Relaxed structures: CuB2SnO6

In CuB2SnO6, one O atom in 18 (site 1 of 3) was replaced by F or S. All runs used one cell of 30 atoms, in which the atoms and the lattice relaxed.

F substituting for O (site 1 of 3) in CuB2SnO6 (P-1), 1 in 18, spin-polarized, relaxed in r2SCAN:
30
Lattice="0.0531 2.966 4.9666 0.2234 -5.1328 5.2685 7.1639 4.2049 0.4108" pbc="T T T"
F 1.976 -0.112 1.526
O 4.166 1.664 1.603
O 6.264 2.841 1.631
B 4.884 2.856 1.614
Sn 2.486 1.693 2.792
O 0.698 -0.961 3.662
O 0.698 1.406 3.75
O 3.413 0.335 4.022
O 2.972 3.202 3.998
B 4.8 0.322 4.101
O 5.508 1.506 4.137
O 5.785 4.422 4.11
B 7.169 4.409 4.115
Cu 2.545 -1.047 5.286
Cu 4.934 3.079 5.364
Cu 7.231 -0.913 5.563
O 1.908 0.53 6.445
B 0.309 -2.416 6.492
B 2.698 1.607 6.516
O 1.701 -2.449 6.567
O 4.032 1.693 6.593
O 6.823 2.985 6.838
O 4.415 -1.104 6.894
O 6.756 0.608 6.874
Sn 5.02 0.478 8.006
Sn 7.295 4.594 7.983
O 1.14 -0.788 8.959
B 2.512 -0.755 9.104
O 3.224 0.423 9.063
O 5.52 2.101 9.124

F substituting for O (site 1 of 3) in CuB2SnO6 (P-1), 1 in 18, spin-polarized, relaxed in PBEsol:
30
Lattice="0.0654 2.9596 4.9528 0.2401 -5.1293 5.2589 7.1818 4.1967 0.4267" pbc="T T T"
F 1.984 -0.125 1.52
O 4.193 1.644 1.602
B 4.905 2.845 1.619
O 6.29 2.842 1.631
Sn 2.502 1.697 2.794
O 0.718 -0.955 3.653
O 0.697 1.416 3.747
O 3.427 0.325 4.029
O 2.997 3.208 4
B 4.818 0.322 4.108
O 5.521 1.515 4.145
O 5.804 4.406 4.124
B 7.191 4.402 4.123
Cu 2.566 -1.045 5.284
Cu 4.957 3.068 5.365
O 1.942 0.506 6.43
B 0.334 -2.421 6.475
O 1.731 -2.444 6.545
B 2.729 1.596 6.504
O 4.069 1.687 6.577
O 6.849 2.966 6.836
O 4.434 -1.118 6.893
O 6.804 0.585 6.87
Sn 5.054 0.47 8.002
Sn 7.332 4.581 7.979
O 1.159 -0.799 8.948
B 2.535 -0.752 9.094
O 3.242 0.434 9.052
O 5.565 2.098 9.121
Cu 7.327 2.043 10.517

S substituting for O (site 1 of 3) in CuB2SnO6 (P-1), 1 in 18, spin-polarized, relaxed in r2SCAN:
30
Lattice="-0.3204 3.3579 5.1652 0.0244 -5.1135 5.0497 6.8976 4.2498 0.187" pbc="T T T"
S 1.539 0.188 1.136
O 5.898 3.04 1.407
B 4.514 3.107 1.482
O 3.843 1.943 1.604
Sn 2.194 1.829 2.77
O 0.561 -0.964 3.823
B -0.112 0.244 3.839
O 3.176 0.34 3.941
B 4.559 0.279 3.888
O 0.533 1.45 3.893
O 5.277 1.439 3.872
O 2.802 3.381 3.931
O 5.387 4.513 3.998
Cu 2.207 -0.868 5.161
Cu 4.423 3.352 5.263
O 1.219 -1.966 6.436
O 3.889 -0.784 6.474
B 2.122 1.993 6.473
O 3.485 2.07 6.468
O 6.015 3.479 6.526
O 1.417 0.858 6.566
B 6.725 2.284 6.622
O 6.087 1.093 6.736
Sn 4.429 0.76 7.802
Sn 6.573 5.067 7.843
O 0.686 -0.582 8.811
O 2.754 0.628 8.95
B 2.071 -0.55 8.951
O 4.887 2.41 9.035
Cu 6.451 2.428 10.203

S substituting for O (site 1 of 3) in CuB2SnO6 (P-1), 1 in 18, spin-polarized, relaxed in PBEsol:
30
Lattice="-0.3437 3.3892 5.1802 0.0226 -5.1072 5.0291 6.8796 4.2449 0.1842" pbc="T T T"
S 1.543 0.225 1.095
O 5.881 3.062 1.402
B 4.49 3.122 1.479
O 3.835 1.947 1.618
Sn 2.176 1.839 2.782
O 0.573 -0.948 3.819
B -0.119 0.254 3.844
O 3.159 0.335 3.934
B 4.546 0.271 3.878
O 5.259 1.44 3.873
O 0.513 1.47 3.913
O 2.791 3.391 3.947
O 5.359 4.505 3.992
Cu 2.193 -0.856 5.15
Cu 4.397 3.361 5.255
O 1.205 -1.938 6.419
O 3.852 -0.763 6.438
B 2.087 2.047 6.478
O 3.454 2.113 6.464
O 5.976 3.504 6.506
O 1.388 0.907 6.582
B 6.69 2.307 6.613
O 6.067 1.105 6.739
Sn 4.391 0.78 7.792
Sn 6.525 5.096 7.847
O 0.657 -0.577 8.797
B 2.046 -0.536 8.961
O 2.721 0.651 8.953
O 4.852 2.432 9.029
Cu 6.417 2.439 10.183
